Crystal record: CoAgIr (Imm2)

This crystal was modelled from CoAgCu (Imm2; itself made from Ag by substitution) by replacing Cu by Ir.

Structure relaxed by PBEsol in the program VASP.

Computing times, on virtual CPUs of a shared server
Method | k-points | One run
PBEsol (VASP) | 15×15×15 | 2.4 min on 4 CPUs
One run is the wall time to compute the 3-atom cell from scratch, at fixed geometry with those k-points, plus any analysis of its bands, orbitals and charges, which differs between methods.

The density of states is a broadened average over interpolated bands, and can be 20% or more from the value at the Fermi level itself. The Fermi velocity is from interpolated bands, which at times puts it 10 to 20% too low. Bulk CoAgIr was computed with parallel spins. At its relaxed geometry under PBEsol, one antiparallel start ends about 30 meV per magnetic atom higher, and no other order was tried.

Property | PBEsol
Formation energy (eV/atom) | 0.367
Spin moment per atom (μB) | 0.69
Volume per atom (Å³) | 14.01
Density of states at E_F (states/eV per atom) | 0.91
Mean Fermi velocity (10⁵ m/s) | 3.1

It has no band gap in PBEsol, and the states at the Fermi level are mainly Co d and Ir d. The machine-learned potential SevenNet-0 has no result, as it relaxes the crystal to another structure.

In PBEsol it is unstable against its elements.

The crystal is orthorhombic (Imm2). Its primitive cell in POSCAR format:
CoAgIr
1.0
-2.6857 0 0
0 3.5377 0
1.3429 -1.7689 -4.4229
Co Ir Ag
1 1 1
Direct
0.6857 0.6857 0.3714
0.3112 0.3112 0.6225
0.0031 0.0031 0.0061